Relaxed structures: Cd7Se6Te

One point defect at a time was put into Cd7Se6Te: Se vacancy (site 1 of 6); Cd interstitial. The perfect cell has 42 atoms. Its lattice was held, and the atoms relaxed.

A neutral Se vacancy (site 1 of 6) in Cd7Se6Te (R3m), 42-atom cell, relaxed in r2SCAN:
41
Lattice="-6.5708 3.7937 0 -6.5708 -3.7937 0 2.1903 1.2646 25.0259" pbc="T T T"
Cd -8.216 0.315 0.214
Se -4.287 0.134 2.503
Se -6.408 3.808 2.503
Se -8.646 0.066 2.767
Cd -4.323 -2.394 3.445
Cd -2.045 1.247 3.445
Cd -6.403 1.362 3.595
Se -4.327 -2.476 6.14
Se -2.117 1.285 6.14
Se -6.501 1.305 6.241
Cd -6.516 -1.249 7.091
Cd -2.15 -1.225 7.091
Cd -4.29 2.582 7.064
Se -4.366 2.537 9.746
Se -6.571 -1.263 9.767
Se -8.76 2.528 9.767
Cd -8.763 -0.001 10.687
Cd -4.381 0.007 10.66
Cd -6.565 3.79 10.66
Se -4.437 -0.025 13.337
Se -6.62 3.757 13.337
Se -8.826 -0.037 13.365
Cd -6.634 1.228 14.25
Cd -4.449 -2.547 14.258
Cd -2.241 1.214 14.258
Se -4.533 -2.561 16.937
Se -2.294 1.148 16.937
Se -6.676 1.204 16.927
Cd -4.466 2.48 17.775
Cd -6.743 -1.305 17.886
Cd -8.882 2.401 17.886
Te -4.399 2.518 20.612
Te -6.914 -1.257 20.755
Te -8.926 2.228 20.755
Cd -4.546 -0.067 21.582
Cd -6.711 3.684 21.582
Cd -2.455 3.641 22.452
Se -4.24 -0.051 24.253
Se 0.026 0.147 24.253
Cd -2.244 1.739 24.801
Cd -3.997 4.775 24.801

A neutral Se vacancy (site 1 of 6) in Cd7Se6Te (R3m), 42-atom cell, relaxed in PBEsol:
41
Lattice="-6.514 3.7609 0 -6.514 -3.7609 0 2.1713 1.2536 24.8107" pbc="T T T"
Cd -8.135 0.318 0.207
Se -4.245 0.134 2.471
Se -6.349 3.778 2.471
Se -8.568 0.068 2.743
Cd -4.282 -2.371 3.411
Cd -2.023 1.238 3.411
Cd -6.344 1.352 3.555
Se -4.288 -2.454 6.083
Se -2.098 1.274 6.083
Se -6.444 1.294 6.182
Cd -6.46 -1.237 7.028
Cd -2.13 -1.215 7.028
Cd -4.252 2.559 7.001
Se -6.516 -1.252 9.683
Se -8.685 2.505 9.683
Se -4.33 2.515 9.662
Cd -8.689 -0.002 10.598
Cd -4.344 0.006 10.568
Cd -6.509 3.756 10.568
Se -4.399 -0.024 13.226
Se -6.563 3.725 13.226
Se -8.75 -0.037 13.257
Cd -4.411 -2.525 14.141
Cd -6.575 1.218 14.133
Cd -2.221 1.203 14.141
Se -4.5 -2.537 16.8
Se -2.275 1.132 16.8
Se -6.615 1.195 16.791
Cd -4.424 2.46 17.629
Cd -6.691 -1.292 17.741
Cd -8.807 2.373 17.741
Te -4.347 2.505 20.44
Te -6.876 -1.24 20.585
Te -8.854 2.187 20.585
Cd -4.512 -0.067 21.384
Cd -6.657 3.648 21.384
Cd -2.436 3.608 22.289
Se -4.196 -0.054 24.028
Se 0.027 0.154 24.028
Cd -2.224 1.719 24.58
Cd -3.966 4.736 24.58

A neutral Cd interstitial in Cd7Se6Te (R3m), 42-atom cell, relaxed in r2SCAN:
43
Lattice="-6.5708 3.7937 0 -6.5708 -3.7937 0 2.1903 1.2646 25.0259" pbc="T T T"
Cd -8.746 0.009 0.246
Cd -4.381 -0.017 0.24
Cd -0.015 0.009 0.24
Se -8.762 0 2.878
Se -4.381 0 2.872
Se 0 -0.001 2.872
Cd -4.383 -2.528 3.689
Cd -6.57 1.265 3.689
Cd -2.19 1.262 3.689
Se -4.388 -2.525 6.322
Se -6.563 1.269 6.323
Se -2.19 1.256 6.322
Cd -6.582 -1.258 7.133
Cd -8.761 2.517 7.133
Cd -4.37 2.535 7.133
Se -6.587 -1.255 9.769
Se -8.761 2.51 9.769
Se -4.364 2.539 9.769
Cd -4.381 0 10.538
Cd 0 0 10.538
Cd -8.761 0 10.651
Se -4.38 0 13.173
Se 0 0 13.173
Se -8.761 0 13.297
Cd -4.417 -2.508 14.017
Cd -2.19 1.223 14.017
Cd -6.534 1.286 14.018
Se -4.504 -2.457 16.661
Se -2.19 1.122 16.661
Se -6.446 1.337 16.662
Cd -6.641 -1.224 17.493
Cd -8.761 2.448 17.493
Cd -4.309 2.57 17.492
Cd -8.761 0 18.932
Te -6.53 -1.289 20.617
Te -2.191 -1.217 20.617
Te -4.422 2.505 20.617
Cd -4.381 0 21.819
Cd 0 -0.001 21.819
Cd -8.761 0 21.893
Se -4.381 0 24.44
Se -6.571 3.793 24.44
Se -8.761 0 24.477

A neutral Cd interstitial in Cd7Se6Te (R3m), 42-atom cell, relaxed in PBEsol:
43
Lattice="-6.514 3.7609 0 -6.514 -3.7609 0 2.1713 1.2536 24.8107" pbc="T T T"
Cd -8.679 0.004 0.229
Cd -4.343 -0.008 0.225
Cd -0.007 0.004 0.225
Se -8.689 -0.002 2.839
Se -4.344 0.002 2.835
Se -6.513 3.759 2.835
Cd -4.345 -2.505 3.65
Cd -6.516 1.252 3.651
Cd -2.17 1.25 3.65
Se -4.349 -2.503 6.264
Se -2.171 1.246 6.264
Se -6.508 1.257 6.264
Cd -6.522 -1.249 7.072
Cd -8.685 2.498 7.072
Cd -4.334 2.512 7.071
Se -6.527 -1.246 9.691
Se -8.685 2.492 9.691
Se -4.33 2.515 9.69
Cd -4.343 0 10.461
Cd 0 0 10.461
Cd -8.686 0 10.554
Se -4.342 0 13.082
Se 0 0 13.082
Se -8.685 0 13.181
Cd -4.372 -2.49 13.912
Cd -2.171 1.219 13.912
Cd -6.484 1.271 13.912
Se -4.418 -2.462 16.545
Se -2.17 1.166 16.545
Se -6.436 1.299 16.545
Cd -6.524 -1.247 17.394
Cd -8.684 2.495 17.394
Cd -4.331 2.514 17.393
Cd -8.685 0 18.719
Te -6.462 -1.285 20.414
Te -2.172 -1.193 20.414
Te -4.395 2.477 20.413
Cd -4.344 0 21.629
Cd -6.514 3.76 21.629
Cd -8.685 0 21.65
Se -8.685 0 24.219
Se -4.343 0 24.221
Se 0 -0.001 24.221
